Relaxed structures: Nb3Mo4

In Nb3Mo4, every Nb atom was replaced by Ti or Ta. Each began in the structure of Nb3Mo4, and the atoms and the lattice relaxed within its symmetry.

Nb3Mo4 (R3m), relaxed in MS2 (VASP):
{"group": "R3m", "cell": {"a": 4.531, "c": 19.514}, "sites": [["Mo", "3a", 0, 0, 0.1415], ["Mo", "3a", 0, 0, 0.284], ["Mo", "3a", 0, 0, 0.4253], ["Mo", "3a", 0, 0, 0.714], ["Nb", "3a", 0, 0, 0.5713], ["Nb", "3a", 0, 0, 0.8523], ["Nb", "3a", 0, 0, 0.9999]]}

Ti3Mo4 (R3m), relaxed in PBEsol (our DFT code):
{"group": "R3m", "cell": {"a": 4.46, "c": 18.796}, "sites": [["Mo", "3a", 0, 0, 0.2865], ["Mo", "3a", 0, 0, 0.5748], ["Mo", "3a", 0, 0, 0.7197], ["Mo", "3a", 0, 0, 0.8559], ["Ti", "3a", 0, 0, 0], ["Ti", "3a", 0, 0, 0.1496], ["Ti", "3a", 0, 0, 0.4253]]}

Ta3Mo4 (R3m), relaxed in MS2 (VASP):
{"group": "R3m", "cell": {"a": 4.509, "c": 19.473}, "sites": [["Mo", "3a", 0, 0, 0.2861], ["Mo", "3a", 0, 0, 0.5743], ["Mo", "3a", 0, 0, 0.7165], ["Mo", "3a", 0, 0, 0.8582], ["Ta", "3a", 0, 0, 0.0007], ["Ta", "3a", 0, 0, 0.1482], ["Ta", "3a", 0, 0, 0.4277]]}
